Relaxed structures: GeSi7C2

Biaxial strain was applied to GeSi7C2 in the (0001) plane. Positive strain is tensile. Indices refer to the conventional cell of the ordered crystal (R3m). The atoms and the rest of the lattice relaxed, so that the only stress is the imposed one.

GeSi7C2 (R3m), relaxed in PBEsol (our DFT code):
{"group": "R3m", "cell": {"a": 3.543, "c": 44.691}, "sites": [["C", "3a", 0, 0, 0.305], ["C", "3a", 0, 0, 0.6964], ["Ge", "3a", 0, 0, 0.3496], ["Si", "3a", 0, 0, 0.0939], ["Si", "3a", 0, 0, 0.1459], ["Si", "3a", 0, 0, 0.5006], ["Si", "3a", 0, 0, 0.5528], ["Si", "3a", 0, 0, 0.7388], ["Si", "3a", 0, 0, 0.9073], ["Si", "3a", 0, 0, 0.9597]]}

GeSi7C2 (R3m), relaxed in OFR2 (VASP):
{"group": "R3m", "cell": {"a": 3.569, "c": 44.441}, "sites": [["C", "3a", 0, 0, 0.3032], ["C", "3a", 0, 0, 0.6952], ["Ge", "3a", 0, 0, 0.6502], ["Si", "3a", 0, 0, 0.0409], ["Si", "3a", 0, 0, 0.0934], ["Si", "3a", 0, 0, 0.2603], ["Si", "3a", 0, 0, 0.4473], ["Si", "3a", 0, 0, 0.4997], ["Si", "3a", 0, 0, 0.8537], ["Si", "3a", 0, 0, 0.906]]}

GeSi7C2 (R3m), relaxed in HSE03 (our DFT code):
{"group": "R3m", "cell": {"a": 3.565, "c": 44.53}, "sites": [["C", "3a", 0, 0, 0.3032], ["C", "3a", 0, 0, 0.695], ["Ge", "3a", 0, 0, 0.6502], ["Si", "3a", 0, 0, 0.0407], ["Si", "3a", 0, 0, 0.0933], ["Si", "3a", 0, 0, 0.2606], ["Si", "3a", 0, 0, 0.4473], ["Si", "3a", 0, 0, 0.4998], ["Si", "3a", 0, 0, 0.8538], ["Si", "3a", 0, 0, 0.9062]]}

GeSi7C2 (R3m), relaxed in HSE06 (our DFT code):
{"group": "R3m", "cell": {"a": 3.562, "c": 44.498}, "sites": [["C", "3a", 0, 0, 0.3051], ["C", "3a", 0, 0, 0.6968], ["Ge", "3a", 0, 0, 0.3498], ["Si", "3a", 0, 0, 0.0938], ["Si", "3a", 0, 0, 0.1462], ["Si", "3a", 0, 0, 0.5002], ["Si", "3a", 0, 0, 0.5527], ["Si", "3a", 0, 0, 0.7395], ["Si", "3a", 0, 0, 0.9067], ["Si", "3a", 0, 0, 0.9593]]}

GeSi7C2 (R3m), -1% biaxial strain in the (0001) plane, relaxed in PBEsol (our DFT code):
{"group": "R3m", "cell": {"a": 3.508, "c": 44.944}, "sites": [["C", "3a", 0, 0, 0.3051], ["C", "3a", 0, 0, 0.6964], ["Ge", "3a", 0, 0, 0.3495], ["Si", "3a", 0, 0, 0.0941], ["Si", "3a", 0, 0, 0.1456], ["Si", "3a", 0, 0, 0.5008], ["Si", "3a", 0, 0, 0.5526], ["Si", "3a", 0, 0, 0.7385], ["Si", "3a", 0, 0, 0.9077], ["Si", "3a", 0, 0, 0.9598]]}

GeSi7C2 (R3m), -1% biaxial strain in the (0001) plane, relaxed in r2SCAN (our DFT code):
{"group": "R3m", "cell": {"a": 3.537, "c": 44.711}, "sites": [["C", "3a", 0, 0, 0.305], ["C", "3a", 0, 0, 0.6968], ["Ge", "3a", 0, 0, 0.3497], ["Si", "3a", 0, 0, 0.094], ["Si", "3a", 0, 0, 0.146], ["Si", "3a", 0, 0, 0.5004], ["Si", "3a", 0, 0, 0.5527], ["Si", "3a", 0, 0, 0.7392], ["Si", "3a", 0, 0, 0.9069], ["Si", "3a", 0, 0, 0.9593]]}

GeSi7C2 (R3m), -1% biaxial strain in the (0001) plane, relaxed in OFR2 (VASP):
{"group": "R3m", "cell": {"a": 3.533, "c": 44.638}, "sites": [["C", "3a", 0, 0, 0.3033], ["C", "3a", 0, 0, 0.6951], ["Ge", "3a", 0, 0, 0.6503], ["Si", "3a", 0, 0, 0.0408], ["Si", "3a", 0, 0, 0.0931], ["Si", "3a", 0, 0, 0.2606], ["Si", "3a", 0, 0, 0.4474], ["Si", "3a", 0, 0, 0.4995], ["Si", "3a", 0, 0, 0.854], ["Si", "3a", 0, 0, 0.9059]]}

GeSi7C2 (R3m), -1% biaxial strain in the (0001) plane, relaxed in HSE03 (our DFT code):
{"group": "R3m", "cell": {"a": 3.529, "c": 44.714}, "sites": [["C", "3a", 0, 0, 0.3051], ["C", "3a", 0, 0, 0.6967], ["Ge", "3a", 0, 0, 0.3497], ["Si", "3a", 0, 0, 0.0939], ["Si", "3a", 0, 0, 0.146], ["Si", "3a", 0, 0, 0.5004], ["Si", "3a", 0, 0, 0.5526], ["Si", "3a", 0, 0, 0.7392], ["Si", "3a", 0, 0, 0.907], ["Si", "3a", 0, 0, 0.9594]]}

GeSi7C2 (R3m), -1% biaxial strain in the (0001) plane, relaxed in HSE06 (our DFT code):
{"group": "R3m", "cell": {"a": 3.527, "c": 44.677}, "sites": [["C", "3a", 0, 0, 0.3051], ["C", "3a", 0, 0, 0.6967], ["Ge", "3a", 0, 0, 0.3497], ["Si", "3a", 0, 0, 0.0939], ["Si", "3a", 0, 0, 0.146], ["Si", "3a", 0, 0, 0.5004], ["Si", "3a", 0, 0, 0.5526], ["Si", "3a", 0, 0, 0.7392], ["Si", "3a", 0, 0, 0.907], ["Si", "3a", 0, 0, 0.9594]]}

GeSi7C2 (R3m), -2% biaxial strain in the (0001) plane, relaxed in PBEsol (our DFT code):
{"group": "R3m", "cell": {"a": 3.472, "c": 45.211}, "sites": [["C", "3a", 0, 0, 0.3052], ["C", "3a", 0, 0, 0.6964], ["Ge", "3a", 0, 0, 0.3494], ["Si", "3a", 0, 0, 0.0942], ["Si", "3a", 0, 0, 0.1454], ["Si", "3a", 0, 0, 0.501], ["Si", "3a", 0, 0, 0.5523], ["Si", "3a", 0, 0, 0.7382], ["Si", "3a", 0, 0, 0.908], ["Si", "3a", 0, 0, 0.9599]]}

GeSi7C2 (R3m), -2% biaxial strain in the (0001) plane, relaxed in r2SCAN (our DFT code):
{"group": "R3m", "cell": {"a": 3.502, "c": 44.942}, "sites": [["C", "3a", 0, 0, 0.3051], ["C", "3a", 0, 0, 0.6967], ["Ge", "3a", 0, 0, 0.3495], ["Si", "3a", 0, 0, 0.0941], ["Si", "3a", 0, 0, 0.1457], ["Si", "3a", 0, 0, 0.5007], ["Si", "3a", 0, 0, 0.5525], ["Si", "3a", 0, 0, 0.7389], ["Si", "3a", 0, 0, 0.9073], ["Si", "3a", 0, 0, 0.9594]]}

GeSi7C2 (R3m), -2% biaxial strain in the (0001) plane, relaxed in OFR2 (VASP):
{"group": "R3m", "cell": {"a": 3.497, "c": 44.893}, "sites": [["C", "3a", 0, 0, 0.3033], ["C", "3a", 0, 0, 0.695], ["Ge", "3a", 0, 0, 0.6505], ["Si", "3a", 0, 0, 0.0407], ["Si", "3a", 0, 0, 0.0927], ["Si", "3a", 0, 0, 0.261], ["Si", "3a", 0, 0, 0.4475], ["Si", "3a", 0, 0, 0.4993], ["Si", "3a", 0, 0, 0.8542], ["Si", "3a", 0, 0, 0.9057]]}

GeSi7C2 (R3m), -2% biaxial strain in the (0001) plane, relaxed in HSE03 (our DFT code):
{"group": "R3m", "cell": {"a": 3.494, "c": 44.917}, "sites": [["C", "3a", 0, 0, 0.3034], ["C", "3a", 0, 0, 0.6948], ["Ge", "3a", 0, 0, 0.6504], ["Si", "3a", 0, 0, 0.0405], ["Si", "3a", 0, 0, 0.0926], ["Si", "3a", 0, 0, 0.2612], ["Si", "3a", 0, 0, 0.4475], ["Si", "3a", 0, 0, 0.4994], ["Si", "3a", 0, 0, 0.8543], ["Si", "3a", 0, 0, 0.906]]}

GeSi7C2 (R3m), -2% biaxial strain in the (0001) plane, relaxed in HSE06 (our DFT code):
{"group": "R3m", "cell": {"a": 3.491, "c": 44.867}, "sites": [["C", "3a", 0, 0, 0.3052], ["C", "3a", 0, 0, 0.6966], ["Ge", "3a", 0, 0, 0.3496], ["Si", "3a", 0, 0, 0.094], ["Si", "3a", 0, 0, 0.1458], ["Si", "3a", 0, 0, 0.5006], ["Si", "3a", 0, 0, 0.5525], ["Si", "3a", 0, 0, 0.7389], ["Si", "3a", 0, 0, 0.9073], ["Si", "3a", 0, 0, 0.9595]]}

GeSi7C2 (R3m), -3% biaxial strain in the (0001) plane, relaxed in PBEsol (our DFT code):
{"group": "R3m", "cell": {"a": 3.437, "c": 45.55}, "sites": [["C", "3a", 0, 0, 0.3054], ["C", "3a", 0, 0, 0.6963], ["Ge", "3a", 0, 0, 0.3493], ["Si", "3a", 0, 0, 0.0943], ["Si", "3a", 0, 0, 0.145], ["Si", "3a", 0, 0, 0.5012], ["Si", "3a", 0, 0, 0.5521], ["Si", "3a", 0, 0, 0.7378], ["Si", "3a", 0, 0, 0.9086], ["Si", "3a", 0, 0, 0.96]]}

GeSi7C2 (R3m), -3% biaxial strain in the (0001) plane, relaxed in r2SCAN (our DFT code):
{"group": "R3m", "cell": {"a": 3.466, "c": 45.194}, "sites": [["C", "3a", 0, 0, 0.3034], ["C", "3a", 0, 0, 0.6948], ["Ge", "3a", 0, 0, 0.6506], ["Si", "3a", 0, 0, 0.0405], ["Si", "3a", 0, 0, 0.0923], ["Si", "3a", 0, 0, 0.2615], ["Si", "3a", 0, 0, 0.4476], ["Si", "3a", 0, 0, 0.4991], ["Si", "3a", 0, 0, 0.8545], ["Si", "3a", 0, 0, 0.9058]]}

GeSi7C2 (R3m), -3% biaxial strain in the (0001) plane, relaxed in OFR2 (VASP):
{"group": "R3m", "cell": {"a": 3.462, "c": 45.14}, "sites": [["C", "3a", 0, 0, 0.3034], ["C", "3a", 0, 0, 0.695], ["Ge", "3a", 0, 0, 0.6506], ["Si", "3a", 0, 0, 0.0406], ["Si", "3a", 0, 0, 0.0923], ["Si", "3a", 0, 0, 0.2613], ["Si", "3a", 0, 0, 0.4477], ["Si", "3a", 0, 0, 0.4991], ["Si", "3a", 0, 0, 0.8545], ["Si", "3a", 0, 0, 0.9056]]}

GeSi7C2 (R3m), -3% biaxial strain in the (0001) plane, relaxed in HSE03 (our DFT code):
{"group": "R3m", "cell": {"a": 3.458, "c": 45.192}, "sites": [["C", "3a", 0, 0, 0.3035], ["C", "3a", 0, 0, 0.6947], ["Ge", "3a", 0, 0, 0.6506], ["Si", "3a", 0, 0, 0.0404], ["Si", "3a", 0, 0, 0.0922], ["Si", "3a", 0, 0, 0.2616], ["Si", "3a", 0, 0, 0.4476], ["Si", "3a", 0, 0, 0.4991], ["Si", "3a", 0, 0, 0.8546], ["Si", "3a", 0, 0, 0.9058]]}

GeSi7C2 (R3m), -3% biaxial strain in the (0001) plane, relaxed in HSE06 (our DFT code):
{"group": "R3m", "cell": {"a": 3.456, "c": 45.12}, "sites": [["C", "3a", 0, 0, 0.3053], ["C", "3a", 0, 0, 0.6965], ["Ge", "3a", 0, 0, 0.3495], ["Si", "3a", 0, 0, 0.0942], ["Si", "3a", 0, 0, 0.1454], ["Si", "3a", 0, 0, 0.5009], ["Si", "3a", 0, 0, 0.5524], ["Si", "3a", 0, 0, 0.7385], ["Si", "3a", 0, 0, 0.9077], ["Si", "3a", 0, 0, 0.9596]]}

GeSi7C2 (R3m), -3% biaxial strain in the (0001) plane, other dimensions held, relaxed in PBEsol (our DFT code):
{"group": "R3m", "cell": {"a": 3.437, "c": 44.69}, "sites": [["C", "3a", 0, 0, 0.3051], ["C", "3a", 0, 0, 0.6961], ["Ge", "3a", 0, 0, 0.3494], ["Si", "3a", 0, 0, 0.0943], ["Si", "3a", 0, 0, 0.1453], ["Si", "3a", 0, 0, 0.5011], ["Si", "3a", 0, 0, 0.5523], ["Si", "3a", 0, 0, 0.738], ["Si", "3a", 0, 0, 0.9084], ["Si", "3a", 0, 0, 0.9601]]}

GeSi7C2 (R3m), -3% biaxial strain in the (0001) plane, other dimensions held, relaxed in r2SCAN (our DFT code):
{"group": "R3m", "cell": {"a": 3.466, "c": 44.524}, "sites": [["C", "3a", 0, 0, 0.3036], ["C", "3a", 0, 0, 0.695], ["Ge", "3a", 0, 0, 0.6505], ["Si", "3a", 0, 0, 0.0404], ["Si", "3a", 0, 0, 0.0924], ["Si", "3a", 0, 0, 0.2613], ["Si", "3a", 0, 0, 0.4475], ["Si", "3a", 0, 0, 0.4991], ["Si", "3a", 0, 0, 0.8544], ["Si", "3a", 0, 0, 0.9058]]}

GeSi7C2 (R3m), -3% biaxial strain in the (0001) plane, other dimensions held, relaxed in OFR2 (VASP):
{"group": "R3m", "cell": {"a": 3.462, "c": 44.442}, "sites": [["C", "3a", 0, 0, 0.3036], ["C", "3a", 0, 0, 0.6952], ["Ge", "3a", 0, 0, 0.6505], ["Si", "3a", 0, 0, 0.0405], ["Si", "3a", 0, 0, 0.0924], ["Si", "3a", 0, 0, 0.2612], ["Si", "3a", 0, 0, 0.4476], ["Si", "3a", 0, 0, 0.4991], ["Si", "3a", 0, 0, 0.8543], ["Si", "3a", 0, 0, 0.9057]]}

GeSi7C2 (R3m), -3% biaxial strain in the (0001) plane, other dimensions held, relaxed in HSE03 (our DFT code):
{"group": "R3m", "cell": {"a": 3.458, "c": 44.526}, "sites": [["C", "3a", 0, 0, 0.3036], ["C", "3a", 0, 0, 0.6949], ["Ge", "3a", 0, 0, 0.6505], ["Si", "3a", 0, 0, 0.0404], ["Si", "3a", 0, 0, 0.0923], ["Si", "3a", 0, 0, 0.2614], ["Si", "3a", 0, 0, 0.4475], ["Si", "3a", 0, 0, 0.4991], ["Si", "3a", 0, 0, 0.8544], ["Si", "3a", 0, 0, 0.9058]]}

GeSi7C2 (R3m), -3% biaxial strain in the (0001) plane, other dimensions held, relaxed in HSE06 (our DFT code):
{"group": "R3m", "cell": {"a": 3.456, "c": 44.492}, "sites": [["C", "3a", 0, 0, 0.3051], ["C", "3a", 0, 0, 0.6964], ["Ge", "3a", 0, 0, 0.3496], ["Si", "3a", 0, 0, 0.0941], ["Si", "3a", 0, 0, 0.1456], ["Si", "3a", 0, 0, 0.5008], ["Si", "3a", 0, 0, 0.5525], ["Si", "3a", 0, 0, 0.7387], ["Si", "3a", 0, 0, 0.9076], ["Si", "3a", 0, 0, 0.9596]]}
